NaBiS2 (P-6m2)

This crystal was built from InSbS2 (P-6m2; itself made from NbInS2 by substitution) by replacing Sb by Bi, then replacing In by Na.

How was it computed?
GPAW relaxed the cell in PBEsol, with GPAW's PBE PAW data sets, plane waves to 550 eV, Gaussian smearing of 0.1 eV. That geometry also served for the hybrid HSE06 (our DFT code). A copy was also relaxed with the machine-learned potential PET-OMAD-S.

Computing times, on virtual CPUs of a shared Intel Xeon (Granite Rapids) server
Method | k-points | One run
PBEsol (GPAW) | 10×10×4 | not given
r2SCAN (our DFT code) | 10×10×4 | 18 s on 1 CPU
HSE06 (our DFT code) | 6×6×2 | 80 s on 1 CPU
PET-OMAD-S | n/a | under 1 s on 1 CPU
One run is the wall time to compute the 4-atom cell from scratch, at fixed geometry with those k-points, plus any analysis of its bands, orbitals and charges, which differs between methods.

A machine-learned potential finds that this structure, once disturbed, distorts and gains at least 211 meV per atom. Spin-orbit coupling is left out of the properties listed below, though the crystal holds Bi. The formation energy's elemental references include the S8 molecule.

What does the calculation predict?
Property | PBEsol | HSE06 | PET-OMAD-S
Band gap (eV) | 1.42 | 2.15 | n/a
Formation energy (eV/atom) | −0.443 | n/a | −0.443
Volume per atom (Å³) | 29.19 | n/a | 29.01
Harmonic-mean electron mass (m_e) | 0.241 | n/a | n/a

In PBEsol the gap is indirect; the valence edge is mainly S p.

What has been measured?
A sample of this composition has been made, with a cell that fits Fm-3m (quoted by Suzuki et al., 2020).

What is known of its stability?
At 0 K, PET-OMAD-S finds it unstable, with imaginary vibration at the zone centre (down to 105i cm⁻¹).

Where are the atoms?
data_NaBiS2
_symmetry_space_group_name_H-M 'P-6m2'
_symmetry_Int_Tables_number 187
_cell_length_a 3.997
_cell_length_b 3.997
_cell_length_c 8.441
_cell_angle_alpha 90
_cell_angle_beta 90
_cell_angle_gamma 120
loop_
_atom_site_label
_atom_site_fract_x
_atom_site_fract_y
_atom_site_fract_z
S1 0 0 0.3046
Na1 0 0 0
Bi1 0.3333 0.6667 0.5